Relaxed structures: SiGe3N4O2

One point defect at a time was put into SiGe3N4O2: N vacancy (site 4 of 4); O vacancy (next to 2 Ge). The perfect cell has 30 atoms. Its lattice was held, and the atoms relaxed.

A neutral N vacancy (site 4 of 4) in SiGe3N4O2 (P1), 30-atom cell, spin-polarized, relaxed in r2SCAN (VASP):
29
Lattice="-4.6006 -2.8558 5.0474 4.6322 -2.8622 5.0727 0.0099 5.6918 5.0452" pbc="T T T"
O 0.049 -1.305 3.595
Si -1.518 -1.029 3.817
Ge 1.738 -0.892 4.013
N -1.967 -0.742 5.463
N 1.957 -0.801 5.817
O 0.018 1.373 5.997
O 4.583 -1.453 6.338
Ge -2.984 -1.977 6.448
Ge -1.616 0.833 6.36
Ge 1.668 0.893 6.448
Ge 2.978 -2.117 6.769
N -1.996 0.609 8.143
N -2.548 -2.133 8.233
N -2.572 3.531 8.153
N 2.742 3.529 8.228
N 1.934 0.884 8.255
O -0.047 -1.218 8.53
Si -1.581 -0.882 8.926
Ge 1.66 -0.849 8.867
Ge -3.007 1.912 8.934
Si 3.024 2.011 8.983
N -1.882 -0.738 10.616
N 1.893 -0.796 10.698
N -2.708 2.076 10.723
N 2.721 2.113 10.669
O 0.04 1.428 11.127
Ge 1.673 0.847 11.437
Ge -1.578 0.848 11.48
O -0.059 -1.304 13.651

A neutral O vacancy (next to 2 Ge) in SiGe3N4O2 (P1), 30-atom cell, relaxed in r2SCAN (VASP):
29
Lattice="-4.6006 -2.8558 5.0474 4.6322 -2.8622 5.0727 0.0099 5.6918 5.0452" pbc="T T T"
O -0.064 -1.274 3.527
Si -1.616 -0.895 3.876
Ge 1.635 -0.909 3.898
N -1.904 -0.723 5.571
N 1.922 -0.747 5.693
O 0.031 1.448 6.077
Ge -2.898 -1.994 6.438
Ge 2.975 -2.046 6.438
Ge -1.607 0.882 6.415
Ge 1.682 0.918 6.428
N 2.653 -2.225 8.224
N -2.587 -2.109 8.232
N -1.968 0.633 8.192
N 2.041 0.733 8.213
N 2.704 3.466 8.215
N -2.635 3.579 8.216
O -0.043 -1.242 8.516
Si -1.578 -0.886 8.934
Ge 1.635 -0.897 8.962
Ge -2.946 1.942 9.014
Si 2.987 1.944 9.007
N -1.804 -0.744 10.633
N 2.472 2.089 10.65
N 1.849 -0.77 10.761
N -2.419 2.083 10.754
O 0.051 -4.531 11.079
Ge -1.276 0.82 11.516
Ge 1.381 0.856 11.537
O -0.035 -1.288 13.87
